Relaxed structures: MnCo2Sn

In MnCo2Sn, one Mn atom in 8 was replaced by As, Pd or W. All runs used one cell of 32 atoms, in which the atoms and the lattice relaxed.

As substituting for Mn in MnCo2Sn (Fm-3m), 1 in 8, spin-polarized, relaxed in r2SCAN:
{"group": "Fm-3m", "cell": {"a": 11.94}, "sites": [["As", "4a", 0, 0, 0], ["Co", "32f", 0.1213, 0.1213, 0.1213], ["Co", "32f", 0.1259, 0.1259, 0.3741], ["Mn", "4b", 0, 0, 0.5], ["Mn", "24d", 0, 0.25, 0.25], ["Sn", "8c", 0.25, 0.25, 0.25], ["Sn", "24e", 0, 0, 0.2562]]}

As substituting for Mn in MnCo2Sn (Fm-3m), 1 in 8, spin-polarized, relaxed in PBEsol:
{"group": "Fm-3m", "cell": {"a": 11.841}, "sites": [["As", "4a", 0, 0, 0], ["Co", "32f", 0.1216, 0.1216, 0.1216], ["Co", "32f", 0.126, 0.126, 0.374], ["Mn", "4b", 0, 0, 0.5], ["Mn", "24d", 0, 0.25, 0.25], ["Sn", "8c", 0.25, 0.25, 0.25], ["Sn", "24e", 0, 0, 0.2562]]}

Pd substituting for Mn in MnCo2Sn (Fm-3m), 1 in 8, spin-polarized, relaxed in r2SCAN:
{"group": "Fm-3m", "cell": {"a": 11.936}, "sites": [["Co", "32f", 0.1251, 0.1251, 0.3749], ["Co", "32f", 0.1254, 0.1254, 0.1254], ["Mn", "4b", 0, 0, 0.5], ["Mn", "24d", 0, 0.25, 0.25], ["Pd", "4a", 0, 0, 0], ["Sn", "8c", 0.25, 0.25, 0.25], ["Sn", "24e", 0, 0, 0.2514]]}

Pd substituting for Mn in MnCo2Sn (Fm-3m), 1 in 8, spin-polarized, relaxed in PBEsol:
{"group": "Fm-3m", "cell": {"a": 11.841}, "sites": [["Co", "32f", 0.125, 0.125, 0.375], ["Co", "32f", 0.1259, 0.1259, 0.1259], ["Mn", "4b", 0, 0, 0.5], ["Mn", "24d", 0, 0.25, 0.25], ["Pd", "4a", 0, 0, 0], ["Sn", "8c", 0.25, 0.25, 0.25], ["Sn", "24e", 0, 0, 0.2509]]}

W substituting for Mn in MnCo2Sn (Fm-3m), 1 in 8, spin-polarized, relaxed in r2SCAN:
{"group": "Fm-3m", "cell": {"a": 11.951}, "sites": [["Co", "32f", 0.1226, 0.1226, 0.1226], ["Co", "32f", 0.1257, 0.1257, 0.3743], ["Mn", "4b", 0, 0, 0.5], ["Mn", "24d", 0, 0.25, 0.25], ["Sn", "8c", 0.25, 0.25, 0.25], ["Sn", "24e", 0, 0, 0.2544], ["W", "4a", 0, 0, 0]]}

W substituting for Mn in MnCo2Sn (Fm-3m), 1 in 8, spin-polarized, relaxed in PBEsol:
{"group": "Fm-3m", "cell": {"a": 11.86}, "sites": [["Co", "32f", 0.1232, 0.1232, 0.1232], ["Co", "32f", 0.1257, 0.1257, 0.3743], ["Mn", "4b", 0, 0, 0.5], ["Mn", "24d", 0, 0.25, 0.25], ["Sn", "8c", 0.25, 0.25, 0.25], ["Sn", "24e", 0, 0, 0.2541], ["W", "4a", 0, 0, 0]]}
